Relaxed structures: TaNbN

The amount of Sn in TaNbN was varied, by putting it in place of one Nb atom (site 2 of 2) in cells of 27 and 18 atoms. In each cell the atoms and the lattice relaxed.

Sn substituting for Nb (site 2 of 2) in TaNbN (Cm), 11.1% Sn, relaxed in PBEsol (VASP):
27
Lattice="5.2573 0 -4.8548 -2.7166 -4.5855 -4.9488 -2.7166 4.5855 -4.9488" pbc="T T T"
Ta 0.734 -1.537 -11.074
Nb -1.894 0 -11.054
Ta 0.734 1.537 -11.074
N -0.124 0 -9.838
Ta -3.688 0 -8.653
Nb 1.68 -3.043 -8.61
Nb -1.013 -1.503 -8.607
Ta 1.66 0 -8.608
Nb -1.013 1.503 -8.607
Nb 1.68 3.043 -8.61
N -2.833 -1.646 -7.481
N -2.833 1.646 -7.481
N -0.059 -3.032 -7.354
N 2.559 -1.507 -7.354
N 2.559 1.507 -7.354
N -0.059 3.032 -7.354
Ta -1.864 -3.075 -6.186
Ta -1.864 3.075 -6.186
Ta 0.817 -1.526 -6.111
Sn -1.861 0 -6.069
Nb 3.463 0 -6.091
Ta 0.817 1.526 -6.111
N 0.153 0 -4.799
Nb -0.926 -1.503 -3.744
Nb -0.926 1.503 -3.744
Ta 1.808 0 -3.609
N 0.009 0 -0.013

Sn substituting for Nb (site 2 of 2) in TaNbN (Cm), 16.7% Sn, relaxed in PBEsol (VASP):
18
Lattice="5.3267 0 0.0975 2.6633 4.5901 0.0487 0.1824 0 9.8971" pbc="T T T"
Nb 4.3 1.503 1.245
Ta 1.669 0 1.3
Nb 6.963 3.087 1.293
N 2.544 1.664 2.412
N 5.207 2.926 2.461
Ta 3.559 3.063 3.743
Ta 6.223 1.527 3.792
Sn 3.622 0 3.916
N 0.324 0 5.068
Ta 2.027 0 6.246
Nb 2.014 3.069 6.245
Nb 4.677 1.521 6.293
N 2.871 1.542 7.499
N 5.535 3.048 7.548
Nb 3.776 0 8.712
Ta 1.09 1.529 8.695
Ta 3.753 3.062 8.744
N 5.501 0 9.978
